Relaxed structures: Nb2Se3Te

The amount of Sb in strained Nb2Se3Te was varied, by putting it in place of one Se atom (site 1 of 3) in cells of 24 and 12 atoms. In each cell the atoms and the lattice normal to the strained plane relaxed.

Nb2Se3Te (P3m1), under +1% of biaxial strain in the (0001) plane, relaxed in PBE+D3(BJ) (VASP):
{"group": "P3m1", "cell": {"a": 3.507, "c": 12.403}, "sites": [["Nb", "1b", "1/3", "2/3", 0.2358], ["Nb", "1b", "1/3", "2/3", 0.7554], ["Se", "1a", 0, 0, 0.1059], ["Se", "1c", "2/3", "1/3", 0.6232], ["Se", "1c", "2/3", "1/3", 0.8887], ["Te", "1a", 0, 0, 0.391]]}

Sb substituting for Se (site 1 of 3) in Nb2Se3Te (P3m1), under +1% of biaxial strain in the (0001) plane, 8.33% Sb, relaxed in PBE+D3(BJ) (VASP):
{"group": "P3m1", "cell": {"a": 7.013, "c": 12.329}, "sites": [["Nb", "1b", "1/3", "2/3", 0.2332], ["Nb", "1b", "1/3", "2/3", 0.7546], ["Nb", "3d", 0.3423, 0.1712, 0.2359], ["Nb", "3d", 0.3537, 0.1769, 0.7544], ["Sb", "1a", 0, 0, 0.902], ["Se", "1a", 0, 0, 0.6348], ["Se", "1c", "2/3", "1/3", 0.102], ["Se", "3d", 0.0009, 0.5005, 0.8905], ["Se", "3d", 0.0037, 0.5018, 0.6186], ["Se", "3d", 0.1622, 0.3245, 0.1047], ["Te", "1c", "2/3", "1/3", 0.3943], ["Te", "3d", 0.1669, 0.3337, 0.389]]}

Sb substituting for Se (site 1 of 3) in Nb2Se3Te (P3m1), under +1% of biaxial strain in the (0001) plane, 16.7% Sb, relaxed in PBE+D3(BJ) (VASP):
12
Lattice="3.5067 0 0 -1.7533 -3.0369 0 0 0 -24.9793" pbc="T T T"
Se 1.753 -1.012 -23.581
Nb 0 -2.025 -21.925
Se 1.753 -1.012 -20.287
Te 0 0 -17.431
Nb 0 -2.025 -15.517
Se 0 0 -13.892
Sb 1.753 -1.012 -11.333
Nb 0 -2.025 -9.247
Se 1.753 -1.012 -7.655
Te 0 0 -4.817
Nb 0 -2.025 -2.902
Se 0 0 -1.288
